Relaxed structures: WCoSi4

In WCoSi4, one Co atom in 4 was replaced by Al, Mn or Ni. All runs used one cell of 24 atoms, in which the atoms and the lattice relaxed.

Al substituting for Co in WCoSi4 (P4/mmm), 1 in 4, relaxed in PBEsol (VASP):
{"group": "I4/mmm", "cell": {"a": 7.1, "c": 13.696}, "sites": [["Al", "2a", 0, 0, 0], ["Co", "2b", 0, 0, 0.5], ["Co", "4c", 0, 0.5, 0], ["Si", "16n", 0, 0.2465, 0.3921], ["Si", "16n", 0, 0.2616, 0.1177], ["W", "8f", 0.25, 0.25, 0.25]]}

Mn substituting for Co in WCoSi4 (P4/mmm), 1 in 4, relaxed in PBEsol (VASP):
{"group": "Fmm2", "cell": {"a": 9.893, "b": 13.627, "c": 9.89}, "sites": [["Co", "4a", 0, 0, 0.4941], ["Co", "8d", 0.2314, 0, 0.2425], ["Mn", "4a", 0, 0, 0.0236], ["Si", "16e", 0.1225, 0.1225, 0.1277], ["Si", "16e", 0.1228, 0.1155, 0.3756], ["Si", "16e", 0.1268, 0.1045, 0.6251], ["Si", "16e", 0.1278, 0.0989, 0.8787], ["W", "8b", 0.25, 0.25, 0.499], ["W", "8c", 0, 0.2404, 0.7567]]}

Ni substituting for Co in WCoSi4 (P4/mmm), 1 in 4, relaxed in PBEsol (VASP):
{"group": "I4/mmm", "cell": {"a": 7.066, "c": 13.402}, "sites": [["Co", "2b", 0, 0, 0.5], ["Co", "4c", 0, 0.5, 0], ["Ni", "2a", 0, 0, 0], ["Si", "16n", 0, 0.2491, 0.392], ["Si", "16n", 0, 0.2523, 0.1096], ["W", "8f", 0.25, 0.25, 0.25]]}
